Relaxed structures: Ga6N3P2As

The amount of Hg in Ga6N3P2As was varied, by putting it in place of one Ga atom (site 2 of 2) in cells of 24 and 12 atoms. In each cell the atoms and the lattice relaxed.

Ga6N3P2As (C222), relaxed in r2SCAN+D4:
{"group": "C222", "cell": {"a": 5.012, "b": 14.777, "c": 4.994}, "sites": [["As", "2d", 0, 0, 0.5], ["Ga", "4k", 0.25, 0.25, 0.6831], ["Ga", "8l", 0.1966, 0.4144, 0.2347], ["N", "2b", 0, 0.5, 0], ["N", "4h", 0, 0.3357, 0.5], ["P", "4g", 0, 0.1721, 0]]}

Ga6N3P2As (C222), relaxed in HISS:
{"group": "C222", "cell": {"a": 5.002, "b": 14.725, "c": 4.984}, "sites": [["As", "2d", 0, 0, 0.5], ["Ga", "4k", 0.25, 0.25, 0.683], ["Ga", "8l", 0.1959, 0.4144, 0.2351], ["N", "2b", 0, 0.5, 0], ["N", "4h", 0, 0.3354, 0.5], ["P", "4g", 0, 0.172, 0]]}

Ga6N3P2As (C222), relaxed in HSE06:
{"group": "C222", "cell": {"a": 5.04, "b": 14.809, "c": 5.02}, "sites": [["As", "2d", 0, 0, 0.5], ["Ga", "4k", 0.25, 0.25, 0.6821], ["Ga", "8l", 0.1958, 0.4144, 0.2347], ["N", "2b", 0, 0.5, 0], ["N", "4h", 0, 0.3356, 0.5], ["P", "4g", 0, 0.1723, 0]]}

Hg substituting for Ga (site 2 of 2) in Ga6N3P2As (C222), 8.33% Hg, spin-polarized, relaxed in r2SCAN:
24
Lattice="5.0942 0.0596 5.0491 -5.0942 -0.0596 5.0491 2.4603 -7.4193 0" pbc="T T T"
Hg 1.23 -3.71 1.692
As 0 0 2.522
N -0.219 -5.169 2.635
N 2.68 -2.25 2.635
Ga -1.328 -3.76 3.445
Ga 3.789 -3.659 3.445
Ga 0.91 -6.195 3.889
Ga 1.55 -1.225 3.889
P -2.623 -4.966 4.933
P 5.083 -2.454 4.933
P 2.492 -4.864 5.025
P -0.031 -2.556 5.025
N 5.006 -7.372 5.069
N -2.546 -0.047 5.069
Ga -1.105 -6.185 6.233
Ga 3.565 -1.235 6.233
Ga 3.996 -6.142 6.259
Ga -1.536 -1.277 6.259
Ga 1.23 -3.71 6.624
N -0.077 -5 7.538
N 2.537 -2.419 7.538
As 0 0 7.561
Ga 0.882 -6.18 8.889
Ga 1.579 -1.24 8.889

Hg substituting for Ga (site 2 of 2) in Ga6N3P2As (C222), 8.33% Hg, spin-polarized, relaxed in PBEsol:
24
Lattice="5.0969 0.0495 5.0322 -5.0969 -0.0495 5.0322 2.476 -7.3938 0" pbc="T T T"
Hg 1.238 -3.697 1.692
As 0 0 2.514
N -0.208 -5.147 2.616
N 2.684 -2.246 2.616
Ga -1.319 -3.739 3.422
Ga 3.795 -3.655 3.422
Ga 0.918 -6.169 3.873
Ga 1.558 -1.225 3.873
P -2.604 -4.928 4.933
P 5.08 -2.465 4.933
N 5.021 -7.346 5.05
P 2.494 -4.841 5.009
P -0.018 -2.553 5.009
N -2.545 -0.047 5.05
Ga -1.085 -6.159 6.205
Ga 4.01 -6.122 6.225
Ga -1.534 -1.272 6.225
Ga 3.561 -1.235 6.205
Ga 1.238 -3.697 6.619
N -0.064 -4.984 7.517
N 2.54 -2.41 7.517
As 0 0 7.543
Ga 0.896 -6.146 8.868
Ga 1.58 -1.248 8.868

Hg substituting for Ga (site 2 of 2) in Ga6N3P2As (C222), 8.33% Hg, spin-polarized, relaxed in r2SCAN+D4:
24
Lattice="5.0743 0.0607 5.0305 -5.0743 -0.0607 5.0305 2.4487 -7.3908 0" pbc="T T T"
Hg 1.224 -3.695 1.694
As 0 0 2.512
N -0.22 -5.152 2.625
N 2.669 -2.239 2.625
Ga -1.325 -3.745 3.431
Ga 3.774 -3.646 3.431
Ga 0.906 -6.171 3.876
Ga 1.543 -1.22 3.876
P -2.618 -4.944 4.915
P 5.067 -2.446 4.915
N 4.985 -7.345 5.05
P 2.481 -4.843 5.005
P -0.033 -2.548 5.005
N -2.537 -0.046 5.05
Ga -1.103 -6.16 6.209
Ga 3.98 -6.119 6.235
Ga -1.531 -1.272 6.235
Ga 3.551 -1.231 6.209
Ga 1.224 -3.695 6.602
N -0.078 -4.983 7.509
N 2.527 -2.408 7.509
As 0 0 7.533
Ga 0.875 -6.157 8.856
Ga 1.574 -1.234 8.856

Hg substituting for Ga (site 2 of 2) in Ga6N3P2As (C222), 8.33% Hg, spin-polarized, relaxed in HISS:
24
Lattice="5.0505 0.0735 5.0399 -5.0505 -0.0735 5.0399 2.4181 -7.3511 0" pbc="T T T"
Hg 1.209 -3.676 1.717
As 0 0 2.519
N -0.225 -5.116 2.627
N 2.643 -2.235 2.627
Ga -1.334 -3.734 3.438
Ga 3.752 -3.617 3.438
Ga 0.882 -6.134 3.888
Ga 1.536 -1.218 3.888
P -2.653 -4.918 4.909
P 5.071 -2.433 4.909
P 2.469 -4.816 5.012
P -0.051 -2.535 5.012
N -0.112 -7.386 5.062
N 2.531 0.035 5.062
Ga -1.121 -6.125 6.229
Ga 3.539 -1.227 6.229
Ga 3.951 -6.087 6.256
Ga -1.533 -1.264 6.256
Ga 1.209 -3.676 6.605
N -0.094 -4.958 7.517
N 2.512 -2.393 7.517
As 0 0 7.551
Ga 0.839 -6.141 8.864
Ga 1.579 -1.21 8.864

Hg substituting for Ga (site 2 of 2) in Ga6N3P2As (C222), 8.33% Hg, spin-polarized, relaxed in HSE06:
24
Lattice="5.0915 0.0736 5.0733 -5.0915 -0.0736 5.0733 2.4383 -7.3893 0" pbc="T T T"
Hg 1.219 -3.695 1.732
As 0 0 2.535
N -0.228 -5.145 2.643
N 2.666 -2.244 2.643
Ga -1.345 -3.756 3.457
Ga 3.783 -3.633 3.457
Ga 0.891 -6.162 3.914
Ga 1.547 -1.227 3.914
P -2.676 -4.942 4.942
P 5.114 -2.448 4.942
P 2.49 -4.836 5.046
P -0.051 -2.554 5.046
N -0.11 -7.424 5.096
N 2.548 0.034 5.096
Ga -1.13 -6.155 6.266
Ga 3.983 -6.118 6.295
Ga -1.544 -1.271 6.295
Ga 3.568 -1.235 6.266
Ga 1.219 -3.695 6.656
N -0.095 -4.986 7.566
N 2.534 -2.404 7.566
As 0 0 7.606
Ga 0.842 -6.171 8.926
Ga 1.597 -1.218 8.926

Hg substituting for Ga (site 2 of 2) in Ga6N3P2As (C222), 16.7% Hg, relaxed in r2SCAN:
12
Lattice="0 0 -5.0943 -5.1408 -0.1433 0 -2.3649 7.4127 0" pbc="T T T"
N -2.57 -0.072 -5.056
Ga -3.608 1.17 -3.869
Ga -3.898 6.099 -3.869
Hg -1.182 3.706 -3.397
As 0 0 -2.568
N -2.682 2.219 -2.476
N -4.823 5.05 -2.476
Ga -3.753 3.635 -1.621
Ga -1.596 1.185 -1.192
Ga -5.91 6.084 -1.192
P -5.098 2.38 -0.15
P -2.407 4.889 -0.15

Hg substituting for Ga (site 2 of 2) in Ga6N3P2As (C222), 16.7% Hg, relaxed in PBEsol:
12
Lattice="0 0 -5.0893 -5.1244 -0.1433 0 -2.3562 7.3769 0" pbc="T T T"
N -2.562 -0.072 -5.053
Ga -3.599 1.169 -3.875
Ga -3.881 6.064 -3.875
Hg -1.178 3.688 -3.364
As 0 0 -2.563
N -2.668 2.211 -2.484
N -4.813 5.023 -2.484
Ga -3.74 3.617 -1.626
Ga -1.593 1.181 -1.188
Ga -5.887 6.052 -1.188
P -5.097 2.389 -0.145
P -2.383 4.845 -0.145

Hg substituting for Ga (site 2 of 2) in Ga6N3P2As (C222), 16.7% Hg, relaxed in r2SCAN+D4:
12
Lattice="0 0 -5.0732 -5.1218 -0.1414 0 -2.3581 7.3879 0" pbc="T T T"
N -2.561 -0.071 -5.036
Ga -3.595 1.168 -3.856
Ga -3.885 6.079 -3.856
Hg -1.179 3.694 -3.375
As 0 0 -2.558
N -2.674 2.211 -2.467
N -4.806 5.035 -2.467
Ga -3.74 3.623 -1.616
Ga -1.59 1.181 -1.187
Ga -5.89 6.065 -1.187
P -5.083 2.376 -0.148
P -2.397 4.87 -0.148

Hg substituting for Ga (site 2 of 2) in Ga6N3P2As (C222), 16.7% Hg, relaxed in HSE06:
12
Lattice="0 0 -5.1223 -5.1423 -0.1546 0 -2.3478 7.3639 0" pbc="T T T"
N -2.571 -0.077 -5.085
Ga -3.607 1.162 -3.887
Ga -3.883 6.047 -3.887
Hg -1.174 3.682 -3.391
As 0 0 -2.582
N -2.675 2.208 -2.498
N -4.815 5.001 -2.498
Ga -3.745 3.605 -1.631
Ga -1.604 1.174 -1.201
Ga -5.886 6.035 -1.201
P -5.117 2.372 -0.156
P -2.373 4.838 -0.156
